Relaxed structures: MgPt3Ga3

Films of MgPt3Ga3 were cut with (0001) or (10-11) faces. Each has the bulk's composition, and bare surfaces. Indices refer to the conventional cell of the ordered crystal (R-3). The in-plane lattice was held at the bulk's, and all atoms relaxed.

MgPt3Ga3 (R-3), relaxed in PBEsol:
{"group": "R-3", "cell": {"a": 6.731, "c": 17.203}, "sites": [["Ga", "18f", 0.0218, 0.4123, 0.3811], ["Mg", "6c", 0, 0, 0.161], ["Pt", "18f", 0.0089, 0.2551, 0.5663]]}

The (0001) surface of MgPt3Ga3 (R-3), 11.5 Å film, relaxed in r2SCAN:
28
Lattice="6.7675 0 0 -3.3837 5.8608 0 0 0 24.2718" pbc="T T F"
Mg 3.384 1.954 6.873
Pt -0.942 2.6 7.697
Pt 1.603 3.745 7.697
Pt -0.661 5.377 7.697
Ga 5.079 0.292 8.295
Ga 1.097 1.316 8.295
Ga 3.975 4.253 8.295
Ga -1.326 2.419 10.154
Ga 1.952 3.503 10.154
Ga -0.626 5.8 10.154
Pt 5.095 0.038 10.938
Pt 0.869 1.429 10.938
Pt 4.187 4.394 10.938
Mg 3.384 1.954 12.08
Mg 0 3.907 12.192
Pt -0.803 1.467 13.334
Pt 2.515 4.432 13.334
Pt -1.712 5.823 13.334
Ga 4.01 0.061 14.118
Ga 1.432 2.358 14.118
Ga 4.71 3.442 14.118
Ga -0.591 1.608 15.977
Ga 2.287 4.545 15.977
Ga -1.696 5.569 15.977
Pt 4.045 0.484 16.575
Pt 1.78 2.116 16.575
Pt 4.326 3.261 16.575
Mg 0 3.907 17.399

The (0001) surface of MgPt3Ga3 (R-3), 11.5 Å film, relaxed in PBEsol:
28
Lattice="6.7313 0 0 -3.3657 5.8295 0 0 0 24.2718" pbc="T T F"
Mg 3.366 1.943 6.873
Pt -0.93 2.597 7.704
Pt 1.582 3.726 7.704
Pt -0.652 5.337 7.704
Ga 5.063 0.295 8.322
Ga 1.09 1.298 8.322
Ga 3.945 4.237 8.322
Ga -1.319 2.418 10.157
Ga 1.931 3.478 10.157
Ga -0.612 5.762 10.157
Pt 5.083 0.037 10.956
Pt 0.856 1.41 10.956
Pt 4.158 4.383 10.956
Mg 3.366 1.943 12.075
Mg 0 3.886 12.196
Pt -0.793 1.446 13.316
Pt 2.51 4.42 13.316
Pt -1.717 5.793 13.316
Ga 3.978 0.067 14.114
Ga 1.435 2.351 14.114
Ga 4.684 3.411 14.114
Ga -0.579 1.592 15.95
Ga 2.276 4.532 15.95
Ga -1.697 5.535 15.95
Pt 4.018 0.493 16.568
Pt 1.784 2.104 16.568
Pt 4.296 3.233 16.568
Mg 0 3.886 17.398

The (10-11) surface of MgPt3Ga3 (R-3), 11.0 Å film, relaxed in r2SCAN:
28
Lattice="6.9489 -0.0086 0 -3.2881 5.915 0 0 0 23.2109" pbc="T T F"
Pt 1.667 2.885 6.715
Ga -0.228 4.509 6.66
Pt 4.449 3.395 7.217
Ga -0.532 1.92 7.513
Pt 3.414 0.834 7.82
Mg 2.33 5.106 7.908
Ga -1.849 5.328 8.631
Ga 1.866 2.387 9.092
Pt -0.116 0.977 9.829
Mg 4.652 2.602 9.765
Ga 0.468 5.74 10.092
Pt 2.522 4.313 10.552
Ga 0.22 3.216 11.045
Pt -1.693 4.851 11.171
Pt 4.967 0.84 12.04
Ga 3.053 2.476 12.166
Pt 0.751 1.378 12.659
Ga -0.482 5.867 13.119
Mg -1.378 3.089 13.446
Pt 3.39 4.714 13.381
Ga 1.408 3.304 14.119
Ga 5.123 0.363 14.58
Mg 0.944 0.586 15.303
Pt -0.14 4.857 15.391
Ga 3.806 3.771 15.697
Pt -1.175 2.296 15.994
Pt 1.607 2.807 16.496
Ga 3.502 1.182 16.551

The (10-11) surface of MgPt3Ga3 (R-3), 11.0 Å film, relaxed in PBEsol:
28
Lattice="6.9272 0 0 -3.2705 5.8834 0 0 0 23.2109" pbc="T T F"
Pt 1.687 2.855 6.742
Ga -0.209 4.477 6.681
Pt 4.436 3.374 7.227
Ga -0.514 1.905 7.539
Pt 3.412 0.85 7.809
Mg 2.334 5.082 7.931
Ga -1.835 5.311 8.626
Ga 1.869 2.373 9.129
Mg 4.652 2.607 9.774
Pt -0.111 0.967 9.86
Ga 0.463 5.73 10.088
Pt 2.522 4.311 10.571
Ga 0.22 3.223 11.062
Pt -1.698 4.85 11.173
Pt 4.969 0.819 12.038
Ga 3.05 2.446 12.149
Pt 0.748 1.358 12.64
Ga -0.463 5.822 13.123
Mg -1.382 3.062 13.437
Pt 3.382 4.701 13.351
Ga 1.401 3.296 14.082
Ga 5.105 0.357 14.585
Mg 0.937 0.587 15.28
Pt -0.141 4.819 15.402
Ga 3.785 3.764 15.672
Pt -1.165 2.294 15.984
Ga 3.479 1.192 16.53
Pt 1.583 2.814 16.469
